FePt3Ni2 (P1)

This crystal was built from FePt3Ni2 (C2/m; itself made from Ni by substitution) by rearranging the Fe and Ni atoms into a pattern of space group P1.

The geometry is from r2SCAN (our DFT code, 500 eV cutoff). Single-point runs followed with the hybrid HSE06 (our DFT code). Values from PBEsol (our DFT code) follow a separate relaxation.

Computing times, on virtual CPUs of a shared AMD EPYC server
Method | k-points | One run
r2SCAN (our DFT code) | 7×5×6 | 3.7 min on 4 CPUs
r2SCAN (VASP) | 7×5×6 | not given
PBEsol (our DFT code) | 7×5×6 | 3.7 min on 2 CPUs
r2SCAN-L (VASP) | 7×5×6 | not given
r2SCAN+rVV10 (our DFT code) | 7×5×6 | 3.1 min on 4 CPUs
HSE06 (our DFT code) | 7×5×6 | 4.8 min on 16 CPUs
PBEsol+DMFT (w2dynamics) | 8×6×6 | not given
One run is the wall time to compute the 12-atom cell from scratch, at fixed geometry with those k-points, plus any analysis of its bands, orbitals and charges, which differs between methods. DMFT's k-points and times are for primitive cells, which can have fewer atoms, and one run covers its bands and all the iterations of its loop.

r2SCAN tends to overstate a metal's moments. HSE06 tends to make a metal's bands too wide and its moments too large, so a GGA is often nearer to measurement. The density of states is a broadened average over interpolated bands, and can be 20% or more from the value at the Fermi level itself. Bulk FePt3Ni2 (P1 order) was computed with parallel spins. At its relaxed geometry under PBEsol, the lower of two antiparallel starts ends about 25 meV per magnetic atom higher, and no other order was tried.

The crystal is triclinic (P1). Its primitive cell in POSCAR format:
FePt3Ni2
1.0
-0.0005 -5.4015 0.0072
5.8193 1.3509 -0.0513
-1.2696 2.6937 5.1571
Fe Ni Pt
2 4 6
Direct
0.0063 0.9885 0.005
0.7445 0.3427 0.8299
0.4986 0.9958 0.0004
0.2514 0.3378 0.8343
0.2513 0.6674 0.1709
0.7459 0.6618 0.1668
0.5097 0.6678 0.6858
0.0136 0.6674 0.6872
0.2479 0.0025 0.4994
0.7573 0.0082 0.5107
0.9838 0.3293 0.3002
0.4897 0.3307 0.3094

Method | Formation energy (eV/atom) | Spin moment per atom (μB) | Volume per atom (Å³) | Density of states within 0.4 eV of E_F (states/eV per atom)
r2SCAN | −0.176 | 0.98 | 13.49 | 0.76
HSE06 | n/a | 1.09 | n/a | 0.35
PBEsol | −0.105 | 0.89 | 13.15 | 1.06

It has no band gap in r2SCAN, and the states at the Fermi level are mainly Ni d and Pt d. It has none in HSE06 either. Dynamical mean-field theory (PBEsol+DMFT in w2dynamics; U = 6.6 eV and J = 0.82 eV on Fe d; U = 8.5 eV and J = 0.93 eV on Ni d) describes the paramagnet at 600 K. Such results depend on U and J. The paramagnet is a bad metal, in which d electrons of Fe scatter too strongly to form quasiparticles, so it has no mass enhancement. It has unscreened d moments of up to 2.8 μB.

At 0 K, the machine-learned potential SevenNet-l3i5 finds no imaginary vibration in a supercell of 24 atoms.